AlPbO3 (P-31m)

This crystal was modelled from AlGeO3 (P-31m) by replacing Ge by Pb.

Our DFT code relaxed the cell in r2SCAN, with our DFT code's soft PAW datasets, plane waves to 500 eV, Gaussian smearing of 0.02 eV. That geometry also served for the hybrid HSE06 (our DFT code). A copy was also relaxed with PBEsol (our DFT code).

Computing times, on virtual CPUs of a shared AMD EPYC server
Method | k-points | One run
r2SCAN (our DFT code) | 7×7×5 | 29 s on 1 CPU
PBEsol (our DFT code) | 7×7×5 | 20 s on 1 CPU
SCAN (VASP) | 7×7×5 | not given
MS-PBEl (VASP) | 7×7×5 | not given
HSE06 (our DFT code) | 4×4×3 | 37 s on 1 CPU
DSH+SOC (our DFT code) | 4×4×3 | 3.3 min on 2 CPUs
One run is the wall time to compute the 10-atom cell from scratch, at fixed geometry with those k-points, plus any analysis of its bands, orbitals and charges, which differs between methods. One run of DSH+SOC (our DFT code) leaves out the run for its permittivity.

Spin-orbit coupling is left out of the properties listed below, though the crystal holds Pb.

The crystal is trigonal (P-31m). Its primitive cell in JSON:
{"lattice_angstrom": [[5.0579, 0.0, 0.0], [-2.5289, 4.3802, 0.0], [0.0, 0.0, 6.7395]], "species": ["O", "O", "O", "O", "O", "O", "Al", "Al", "Pb", "Pb"], "fractional": [[0.3753, 0.0, 0.1535], [0.6247, 0.0, 0.8465], [0.0, 0.3753, 0.1535], [0.0, 0.6247, 0.8465], [0.6247, 0.6247, 0.1535], [0.3753, 0.3753, 0.8465], [0.3333, 0.6667, 0.0], [0.6667, 0.3333, 0.0], [0.0, 0.0, 0.2818], [0.0, 0.0, 0.7182]]}

Band gap (eV): r2SCAN gives 0.53, HSE06 gives 1.21, PBEsol gives 0.19
Formation energy (eV/atom): r2SCAN gives −2.047, PBEsol gives −1.900
Volume per atom (Å³): r2SCAN gives 14.93, PBEsol gives 14.99
Bulk modulus (GPa): PBEsol gives 79

In r2SCAN the gap is direct; the valence edge is mainly O p; the conduction edge is mainly Pb s and O p. The machine-learned potential MACE-MPA-0 disagrees on the bulk modulus, giving 29 GPa. The hybrid DSH+SOC in our DFT code disagrees on the band gap, giving 1.64 eV.

At 0 K, PBEsol finds no imaginary vibration at the zone centre, though the machine-learned potential MACE-MPA-0 finds it unstable, with imaginary vibration at the zone centre (down to 87i cm⁻¹).